Relaxed structures: Mn3ZnC2

One point defect at a time was put into Mn3ZnC2: Mn vacancy (3-fold site); C-on-Zn antisite. The perfect cell has 48 atoms. Its lattice was held, and the atoms relaxed.

Mn3ZnC2 (P63/mmc), spin-polarized, relaxed in PBEsol:
{"group": "P6_3/mmc", "cell": {"a": 2.851, "c": 16.865}, "sites": [["C", "4f", "1/3", "2/3", 0.5719], ["Mn", "2a", 0, 0, 0], ["Mn", "4f", "1/3", "2/3", 0.1269], ["Zn", "2b", 0, 0, 0.25]]}

A neutral Mn vacancy (3-fold site) in Mn3ZnC2 (P63/mmc), 48-atom cell, spin-polarized, relaxed in PBEsol:
{"group": "P3m1", "cell": {"a": 5.702, "c": 16.865}, "sites": [["C", "1a", 0, 0, 0.5712], ["C", "1a", 0, 0, 0.9318], ["C", "1c", "2/3", "1/3", 0.0741], ["C", "1c", "2/3", "1/3", 0.4267], ["C", "3d", 0.0003, 0.5001, 0.571], ["C", "3d", 0.0004, 0.5002, 0.93], ["C", "3d", 0.1662, 0.3324, 0.4264], ["C", "3d", 0.167, 0.3339, 0.0734], ["Mn", "1a", 0, 0, 0.3719], ["Mn", "1b", "1/3", "2/3", 0.4987], ["Mn", "1b", "1/3", "2/3", 0.9967], ["Mn", "1c", "2/3", "1/3", 0.626], ["Mn", "1c", "2/3", "1/3", 0.8772], ["Mn", "3d", 0.0004, 0.5002, 0.371], ["Mn", "3d", 0.0055, 0.5028, 0.1246], ["Mn", "3d", 0.166, 0.3321, 0.875], ["Mn", "3d", 0.1665, 0.3331, 0.6265], ["Mn", "3d", 0.3246, 0.1623, 0.0056], ["Mn", "3d", 0.333, 0.1665, 0.4988], ["Zn", "1b", "1/3", "2/3", 0.2469], ["Zn", "1b", "1/3", "2/3", 0.7509], ["Zn", "3d", 0.3294, 0.1647, 0.2471], ["Zn", "3d", 0.3345, 0.1672, 0.7509]]}

A neutral Mn vacancy (3-fold site) in Mn3ZnC2 (P63/mmc), 48-atom cell, spin-polarized, relaxed in r2SCAN (doubtful):
{"group": "P3m1", "cell": {"a": 5.784, "c": 17.346}, "sites": [["C", "1a", 0, 0, 0.5722], ["C", "1a", 0, 0, 0.9309], ["C", "1c", "2/3", "1/3", 0.0748], ["C", "1c", "2/3", "1/3", 0.427], ["C", "3d", 0.1665, 0.3331, 0.4269], ["C", "3d", 0.1695, 0.339, 0.0717], ["C", "3d", 0.5, 0, 0.5723], ["C", "3d", 0.5004, 0.0007, 0.9286], ["Mn", "1a", 0, 0, 0.3694], ["Mn", "1b", "1/3", "2/3", 0.4995], ["Mn", "1b", "1/3", "2/3", 0.9991], ["Mn", "1c", "2/3", "1/3", 0.6284], ["Mn", "1c", "2/3", "1/3", 0.8752], ["Mn", "3d", 0.0003, 0.5002, 0.3703], ["Mn", "3d", 0.0051, 0.5026, 0.126], ["Mn", "3d", 0.1656, 0.3312, 0.8727], ["Mn", "3d", 0.1667, 0.3335, 0.6285], ["Mn", "3d", 0.3238, 0.1619, 0.0052], ["Mn", "3d", 0.3334, 0.1667, 0.4993], ["Zn", "1b", "1/3", "2/3", 0.2474], ["Zn", "1b", "1/3", "2/3", 0.7509], ["Zn", "3d", 0.3347, 0.1673, 0.751], ["Zn", "3d", 0.3374, 0.1687, 0.2469]]}

A neutral C-on-Zn antisite in Mn3ZnC2 (P63/mmc), 48-atom cell, spin-polarized, relaxed in PBEsol:
{"group": "Amm2", "cell": {"a": 16.865, "b": 5.702, "c": 9.877}, "sites": [["C", "2b", 0.5, 0, 0.8741], ["C", "4c", 0.1802, 0, 0.3372], ["C", "4c", 0.1805, 0, 0.8371], ["C", "4c", 0.3237, 0, 0.1698], ["C", "4c", 0.3259, 0, 0.6726], ["C", "8f", 0.1803, 0.2497, 0.5869], ["C", "8f", 0.3258, 0.2474, 0.9197], ["Mn", "4c", 0.125, 0, 0.6703], ["Mn", "4c", 0.1256, 0, 0.1702], ["Mn", "4c", 0.2515, 0, 0.503], ["Mn", "4c", 0.254, 0, 0.002], ["Mn", "4c", 0.3776, 0, 0.3365], ["Mn", "4c", 0.3913, 0, 0.8419], ["Mn", "8f", 0.1247, 0.2497, 0.9204], ["Mn", "8f", 0.2534, 0.2469, 0.7551], ["Mn", "8f", 0.3785, 0.2465, 0.5875], ["Zn", "2a", 0, 0, 0.004], ["Zn", "2a", 0, 0, 0.5039], ["Zn", "2b", 0.5, 0, 0.5039], ["Zn", "4d", 0, 0.2497, 0.2534], ["Zn", "4e", 0.5, 0.219, 0.2355]]}

A neutral C-on-Zn antisite in Mn3ZnC2 (P63/mmc), 48-atom cell, spin-polarized, relaxed in r2SCAN (doubtful):
{"group": "Amm2", "cell": {"a": 17.346, "b": 5.784, "c": 10.018}, "sites": [["C", "2b", 0.5, 0, 0.8753], ["C", "4c", 0.1795, 0, 0.3367], ["C", "4c", 0.18, 0, 0.8368], ["C", "4c", 0.3247, 0, 0.1696], ["C", "4c", 0.3265, 0, 0.6714], ["C", "8f", 0.1796, 0.2497, 0.5867], ["C", "8f", 0.3259, 0.2472, 0.9192], ["Mn", "4c", 0.1228, 0, 0.6704], ["Mn", "4c", 0.1233, 0, 0.17], ["Mn", "4c", 0.2517, 0, 0.5037], ["Mn", "4c", 0.2527, 0, 0.0023], ["Mn", "4c", 0.3796, 0, 0.3368], ["Mn", "4c", 0.3903, 0, 0.8412], ["Mn", "8f", 0.1228, 0.2495, 0.9198], ["Mn", "8f", 0.2529, 0.2481, 0.7544], ["Mn", "8f", 0.3804, 0.2479, 0.5859], ["Zn", "2a", 0, 0, 0.0035], ["Zn", "2a", 0, 0, 0.5034], ["Zn", "2b", 0.5, 0, 0.5077], ["Zn", "4d", 0, 0.2492, 0.2533], ["Zn", "4e", 0.5, 0.2195, 0.2427]]}
